Computed properties of FePd2Ni6 (C2/m)

The starting structure is a calculated one from the Alexandria database (agm005674679).

Structure relaxed by PBEsol in the program Quantum ESPRESSO. Also run on that structure: r2SCAN (VASP). Relaxed separately: the machine-learned potential PET-OMat-S.

Computing times, on virtual CPUs of a shared Intel Xeon server
Method | k-points | One run
PBEsol (Quantum ESPRESSO) | 9×9×6 | 7.8 min on 16 CPUs
r2SCAN (VASP) | 9×9×6 | not given
PET-OMat-S | n/a | under 1 s on 1 CPU
PBEsol+DMFT (w2dynamics) | 10×10×6 | not given
One run is the wall time to compute the 9-atom cell from scratch, at fixed geometry with those k-points, plus any analysis of its bands, orbitals and charges, which differs between methods. DMFT's k-points and times are for primitive cells, which can have fewer atoms, and one run covers its bands and all the iterations of its loop.

The density of states is a broadened average over interpolated bands, and can be 20% or more from the value at the Fermi level itself. The spins were started parallel, and another order may lie lower.

The crystal is monoclinic (C2/m). Its primitive cell in extended XYZ format, in Å:
9
Lattice="5.377 -1.7818 0.0001 5.377 1.7818 0.0001 -1.7972 0 5.4133" pbc="T T T"
Fe 0 0 0
Ni 0.057 0 3.691
Ni 8.9 0 1.723
Ni 1.834 0 1.759
Ni 7.123 0 3.655
Ni 3.555 0 0.005
Ni 5.401 0 5.408
Pd 3.554 0 3.627
Pd 5.402 0 1.787

Property | PBEsol | PET-OMat-S | r2SCAN
Formation energy (eV/atom) | −0.014 | −0.017 | n/a
Spin moment per atom (μB) | 0.84 | n/a | 0.89
Volume per atom (Å³) | 11.53 | 11.97 | n/a
Bulk modulus (GPa) | n/a | 165 | n/a
Density of states at E_F (states/eV per atom) | 1.13 | n/a | 0.83

It has no band gap in PBEsol, and the states at the Fermi level are mainly Ni d. Dynamical mean-field theory (PBEsol+DMFT in w2dynamics; U = 6.6 eV and J = 0.82 eV on Fe d; U = 8.5 eV and J = 0.93 eV on Ni d; U = 5.1 eV and J = 0.7 eV on Pd d) describes the paramagnet at 600 K. Such results depend on U and J. The paramagnet is a metal whose carriers scatter off the localised d electrons of Fe, so no mass enhancement is given. It has unscreened d moments of up to 2.7 μB.

At 0 K, PET-OMat-S finds no imaginary vibration in a supercell of 72 atoms.